Relaxed structures: Ti5CrN6

Films of Ti5CrN6 with (010) faces were cut to different thicknesses. Each has the bulk's composition, and bare surfaces. Indices refer to the conventional cell of the ordered crystal (C2/m). On the cubic axes of the simpler crystal in which Ti and Cr aren't told apart, (010) is of the type {110}. The in-plane lattice was held at the bulk's, and all atoms relaxed.

Ti5CrN6 (C2/m), spin-polarized, not the ground state, relaxed in r2SCAN (doubtful):
{"group": "C2/m", "cell": {"a": 5.172, "b": 8.955, "c": 5.169, "beta": 109.66}, "sites": [["Cr", "2a", 0, 0, 0], ["N", "4i", 0.2457, 0, 0.7549], ["N", "8j", 0.2469, 0.1642, 0.249], ["Ti", "2d", 0, 0.5, 0.5], ["Ti", "4g", 0, 0.3331, 0], ["Ti", "4h", 0, 0.1632, 0.5]]}

The (010) surface of Ti5CrN6 (C2/m), 4.4 Å film, spin-polarized, not the ground state, relaxed in PBEsol:
12
Lattice="5.1196 0 0 -1.7241 4.828 0 0 0 15.9623" pbc="T T F"
N 3.411 1.21 6.518
N -0.015 3.618 6.518
Ti 0 0 6.645
Ti 1.698 2.414 6.645
Ti 2.56 0 7.981
N 0.831 1.22 7.981
Cr -0.862 2.414 7.981
N 2.565 3.608 7.981
Ti 0 0 9.318
Ti 1.698 2.414 9.317
N 3.411 1.21 9.445
N -0.015 3.618 9.445

The (010) surface of Ti5CrN6 (C2/m), 4.4 Å film, spin-polarized, not the ground state, relaxed in r2SCAN (doubtful):
12
Lattice="5.1691 0.0001 0 -1.7406 4.871 0 0 0 15.9623" pbc="T T F"
N 3.436 1.209 6.531
N -0.007 3.662 6.531
Ti 0 0 6.599
Ti 1.714 2.436 6.599
Ti 2.585 0 7.981
N 0.848 1.225 7.981
Cr -0.87 2.435 7.981
N 2.581 3.647 7.981
Ti 0 0 9.364
N 3.436 1.209 9.431
Ti 1.714 2.436 9.364
N -0.007 3.662 9.431

The (010) surface of Ti5CrN6 (C2/m), 8.9 Å film, spin-polarized, not the ground state, relaxed in PBEsol:
24
Lattice="5.1196 0 0 -1.7241 4.828 0 0 0 20.4013" pbc="T T F"
N 3.411 1.208 6.51
N -0.015 3.62 6.51
Ti 0 0 6.661
Ti 1.698 2.414 6.654
Ti 2.56 0 7.908
Cr -0.862 2.414 7.868
N 0.832 1.223 7.967
N 2.563 3.605 7.967
Ti 1.698 2.414 9.438
Ti 0 0 9.451
N 3.412 1.218 9.452
N -0.016 3.61 9.452
N 0.846 1.196 10.949
Ti -0.862 2.414 10.95
N 2.55 3.632 10.949
Ti 2.56 0 10.964
N 3.425 1.191 12.434
N -0.03 3.637 12.434
Cr 0 0 12.533
Ti 1.698 2.414 12.494
Ti 2.56 0 13.747
Ti -0.862 2.414 13.741
N 0.847 1.206 13.891
N 2.549 3.622 13.891

The (010) surface of Ti5CrN6 (C2/m), 8.9 Å film, spin-polarized, not the ground state, relaxed in r2SCAN:
24
Lattice="5.1691 0.0001 0 -1.7406 4.871 0 0 0 20.4013" pbc="T T F"
N 3.44 1.214 6.501
N -0.011 3.658 6.501
Ti 0 0 6.632
Ti 1.714 2.436 6.623
Ti 2.585 0 7.883
N 0.837 1.233 7.947
Cr -0.87 2.435 7.855
N 2.591 3.638 7.947
N 3.441 1.229 9.444
Ti 1.714 2.436 9.434
N -0.013 3.642 9.444
Ti 0 0 9.461
Ti -0.87 2.435 10.94
Ti 2.585 0 10.967
N 0.858 1.207 10.957
N 2.571 3.664 10.957
Cr 0 0 12.546
N 3.462 1.203 12.455
Ti 1.714 2.436 12.519
N -0.033 3.668 12.455
Ti 2.585 0 13.778
Ti -0.87 2.435 13.769
N 0.859 1.222 13.9
N 2.57 3.649 13.9

The (010) surface of Ti5CrN6 (C2/m), 13.3 Å film, spin-polarized, not the ground state, relaxed in PBEsol:
36
Lattice="5.1196 0 0 -1.7241 4.828 0 0 0 24.8403" pbc="T T F"
N 3.413 1.209 6.508
N -0.017 3.619 6.508
Ti 0 0 6.662
Ti 1.698 2.414 6.657
Ti 2.56 0 7.907
Cr -0.862 2.414 7.868
N 0.83 1.223 7.965
N 2.565 3.604 7.965
Ti 1.698 2.414 9.433
Ti 0 0 9.454
N 3.409 1.217 9.453
N -0.013 3.611 9.453
Ti 2.56 0 10.973
N 0.843 1.195 10.954
Ti -0.862 2.414 10.953
N 2.553 3.633 10.954
Cr 0 0 12.42
N 3.429 1.192 12.42
Ti 1.698 2.414 12.42
N -0.034 3.636 12.42
Ti 2.56 0 13.868
N 0.843 1.195 13.886
Ti -0.862 2.414 13.888
N 2.553 3.633 13.886
Ti 0 0 15.386
N 3.409 1.217 15.387
Ti 1.698 2.414 15.407
N -0.013 3.611 15.387
Ti 2.56 0 16.933
N 0.83 1.223 16.875
N 2.565 3.604 16.875
Cr -0.862 2.414 16.972
Ti 0 0 18.178
Ti 1.698 2.414 18.183
N 3.413 1.209 18.333
N -0.017 3.619 18.333

The (010) surface of Ti5CrN6 (C2/m), 13.3 Å film, spin-polarized, not the ground state, relaxed in r2SCAN:
36
Lattice="5.1691 0.0001 0 -1.7406 4.871 0 0 0 24.8403" pbc="T T F"
N 3.442 1.215 6.483
N -0.013 3.657 6.483
Ti 0 0 6.616
Ti 1.714 2.436 6.611
Cr -0.87 2.435 7.838
Ti 2.585 0 7.866
N 0.836 1.235 7.924
N 2.593 3.637 7.924
Ti 0 0 9.44
N 3.435 1.23 9.428
Ti 1.714 2.436 9.411
N -0.007 3.641 9.428
Ti -0.87 2.435 10.928
Ti 2.585 0 10.958
N 0.855 1.204 10.95
N 2.574 3.667 10.95
Cr 0 0 12.42
N 3.475 1.196 12.42
Ti 1.714 2.436 12.42
N -0.047 3.675 12.42
Ti 2.585 0 13.882
N 0.855 1.204 13.89
Ti -0.87 2.435 13.912
N 2.574 3.667 13.89
Ti 0 0 15.4
N 3.435 1.23 15.412
Ti 1.714 2.436 15.43
N -0.007 3.641 15.412
N 0.836 1.235 16.916
N 2.593 3.637 16.916
Ti 2.585 0 16.974
Cr -0.87 2.435 17.002
Ti 0 0 18.225
Ti 1.714 2.436 18.229
N 3.442 1.215 18.357
N -0.013 3.657 18.357
